Crystal record: LiPtAgGa (F-43m)

This crystal was built from MgPtAgGa (F-43m; itself made from MgPtZn2 by substitution) by replacing Mg by In, then replacing In by Li.

Method
We optimised the atoms and lattice with plane-wave PBEsol in VASP, keeping the symmetry. For comparison we relaxed it with the machine-learned potential MACE-MPA-0.

Computing times, on virtual CPUs of a shared server
Method | k-points | One run
PBEsol (VASP) | 10×10×10 | 44 s on 1 CPU
MACE-MPA-0 | n/a | under 1 s on 1 CPU
One run is the wall time to compute the 4-atom cell from scratch, at fixed geometry with those k-points, plus any analysis of its bands, orbitals and charges, which differs between methods.

The density of states is a broadened average over interpolated bands, and can be 20% or more from the value at the Fermi level itself. The Fermi velocity is from interpolated bands, which at times puts it 10 to 20% too low.

Structure
The crystal is cubic (F-43m). Its primitive cell in JSON:
{"lattice_angstrom": [[0.0, 3.0894, 3.0894], [3.0894, 0.0, 3.0894], [3.0894, 3.0894, 0.0]], "species": ["Li", "Ga", "Ag", "Pt"], "fractional": [[0.5, 0.5, 0.5], [0.75, 0.75, 0.75], [0.25, 0.25, 0.25], [0.0, 0.0, 0.0]]}

Properties
Property | Method and value
Formation energy (eV/atom) | PBEsol gives −0.434, MACE-MPA-0 gives −0.441
Volume per atom (Å³) | PBEsol gives 14.74, MACE-MPA-0 gives 15.52
Bulk modulus (GPa) | MACE-MPA-0 gives 98
Density of states at E_F (states/eV per atom) | PBEsol gives 0.32
Mean Fermi velocity (10⁵ m/s) | PBEsol gives 10.0

It has no band gap in PBEsol.

Stability
At 0 K, MACE-MPA-0 finds a vibration that is very soft or unstable.